Relaxed structures: Hf6PtTe2

One point defect at a time was put into Hf6PtTe2: Te vacancy; Hf-on-Te antisite; Te-on-Hf antisite (11-fold site). The perfect cell has 27 atoms. Its lattice was held, and the atoms relaxed.

Hf6PtTe2 (P31m), relaxed in r2SCAN (VASP):
{"group": "P31m", "cell": {"a": 7.679, "c": 3.701}, "sites": [["Hf", "3c", 0, 0.4063, 0.9999], ["Hf", "3c", 0, 0.7511, 0.4999], ["Pt", "1a", 0, 0, 0.0004], ["Te", "2b", "1/3", "2/3", 0.5]]}

Hf6PtTe2 (P31m), relaxed in PBEsol (VASP):
{"group": "P31m", "cell": {"a": 7.636, "c": 3.661}, "sites": [["Hf", "3c", 0, 0.2502, 0.5002], ["Hf", "3c", 0, 0.5949, 0], ["Pt", "1a", 0, 0, 0.9997], ["Te", "2b", "1/3", "2/3", 0.4999]]}

A neutral Te vacancy in Hf6PtTe2 (P31m), 27-atom cell, relaxed in r2SCAN (VASP):
{"group": "R3", "cell": {"a": 13.3, "c": 11.103}, "sites": [["Hf", "9b", 0.0619, 0.8684, 0.6668], ["Hf", "9b", 0.0637, 0.8639, 0.0049], ["Hf", "9b", 0.064, 0.864, 0.3283], ["Hf", "9b", 0.1659, 0.4176, 0.5017], ["Hf", "9b", 0.1675, 0.4176, 0.1635], ["Hf", "9b", 0.1695, 0.4234, 0.8345], ["Pt", "9b", 0.0005, 0.3348, 0.3333], ["Te", "3a", 0, 0, 0.4915], ["Te", "3a", 0, 0, 0.8425], ["Te", "9b", 0.0033, 0.6679, 0.5001]]}

A neutral Te vacancy in Hf6PtTe2 (P31m), 27-atom cell, relaxed in PBEsol (VASP):
{"group": "R3", "cell": {"a": 13.226, "c": 10.983}, "sites": [["Hf", "9b", 0.0631, 0.8682, 0.0001], ["Hf", "9b", 0.0645, 0.8644, 0.6644], ["Hf", "9b", 0.0647, 0.8642, 0.3354], ["Hf", "9b", 0.1668, 0.4179, 0.8346], ["Hf", "9b", 0.1682, 0.4177, 0.4979], ["Hf", "9b", 0.1719, 0.4266, 0.1673], ["Pt", "9b", 0.0011, 0.3338, 0], ["Te", "3a", 0, 0, 0.1744], ["Te", "3a", 0, 0, 0.8265], ["Te", "9b", 0.0021, 0.6669, 0.8334]]}

A neutral Hf-on-Te antisite in Hf6PtTe2 (P31m), 27-atom cell, relaxed in r2SCAN (VASP):
{"group": "R3", "cell": {"a": 13.3, "c": 11.103}, "sites": [["Hf", "3a", 0, 0, 0.1261], ["Hf", "9b", 0.0604, 0.8753, 0.3198], ["Hf", "9b", 0.0609, 0.8679, 0.677], ["Hf", "9b", 0.0717, 0.8513, 0.9994], ["Hf", "9b", 0.1658, 0.4155, 0.5085], ["Hf", "9b", 0.1666, 0.4204, 0.1697], ["Hf", "9b", 0.1685, 0.4177, 0.8312], ["Pt", "9b", 0.0028, 0.3397, 0.0032], ["Te", "3a", 0, 0, 0.5014], ["Te", "3a", 0, 0, 0.8496], ["Te", "9b", 0.0016, 0.6761, 0.4989]]}

A neutral Hf-on-Te antisite in Hf6PtTe2 (P31m), 27-atom cell, relaxed in PBEsol (VASP):
{"group": "R3", "cell": {"a": 13.226, "c": 10.983}, "sites": [["Hf", "3a", 0, 0, 0.4599], ["Hf", "9b", 0.0613, 0.8743, 0.6553], ["Hf", "9b", 0.0616, 0.8678, 0.0093], ["Hf", "9b", 0.0719, 0.8521, 0.3321], ["Hf", "9b", 0.1667, 0.4161, 0.8413], ["Hf", "9b", 0.1674, 0.4206, 0.5031], ["Hf", "9b", 0.1698, 0.4183, 0.1649], ["Pt", "9b", 0.0025, 0.3388, 0.3364], ["Te", "3a", 0, 0, 0.1822], ["Te", "3a", 0, 0, 0.8347], ["Te", "9b", 0.0014, 0.6757, 0.8321]]}

A neutral Te-on-Hf antisite (11-fold site) in Hf6PtTe2 (P31m), 27-atom cell, relaxed in r2SCAN (VASP):
27
Lattice="7.6788 0 3.701 -3.8394 6.65 3.701 -3.8394 -6.65 3.701" pbc="T T T"
Hf -0.899 -1.672 1.792
Hf 1.898 -0.057 1.792
Hf -0.945 1.637 1.858
Hf 1.578 -2.733 3.614
Hf -2.242 -3.962 3.674
Pt 0.045 -0.079 3.703
Hf -3.027 -0.03 3.727
Hf 4.553 -0.039 3.674
Hf 1.54 2.606 3.727
Hf -2.253 3.902 3.717
Te -0.056 -4.512 5.513
Te 3.935 -2.208 5.513
Hf -5.732 -0.022 5.544
Hf -0.951 1.646 5.471
Hf 2.885 4.953 5.544
Te -3.75 -2.257 5.563
Hf -0.913 -1.686 5.62
Hf 1.917 -0.052 5.62
Te 3.829 2.119 5.563
Te -3.828 2.174 5.551
Te 0.031 4.402 5.551
Hf 2.809 -4.865 5.698
Te 1.244 -2.155 7.411
Hf -3.081 -0.051 7.386
Hf 1.584 2.643 7.386
Pt -0.157 0.272 7.518
Pt -0.015 0.027 11.055

A neutral Te-on-Hf antisite (11-fold site) in Hf6PtTe2 (P31m), 27-atom cell, relaxed in PBEsol (VASP):
27
Lattice="7.636 0 3.6609 -3.818 6.6129 3.6609 -3.818 -6.6129 3.6609" pbc="T T T"
Hf -0.896 -1.66 1.755
Hf 1.886 -0.054 1.755
Hf -0.951 1.646 1.808
Hf -2.234 -3.944 3.631
Hf 1.559 -2.7 3.583
Hf 4.533 -0.038 3.631
Pt 0.044 -0.076 3.66
Hf -2.984 -0.025 3.685
Hf 1.514 2.571 3.685
Hf -2.242 3.883 3.663
Hf -0.947 1.64 5.428
Te -0.071 -4.482 5.457
Te -3.711 -2.236 5.502
Te 3.917 -2.18 5.457
Hf -5.677 -0.031 5.472
Te 3.792 2.096 5.502
Te -3.805 2.17 5.488
Te 0.024 4.38 5.488
Hf 2.866 4.901 5.472
Hf -0.895 -1.678 5.585
Hf 1.901 -0.064 5.585
Hf 2.771 -4.8 5.652
Te 1.27 -2.199 7.343
Hf -3.053 -0.035 7.313
Hf 1.557 2.626 7.313
Pt -0.151 0.262 7.465
Pt -0.015 0.026 10.905
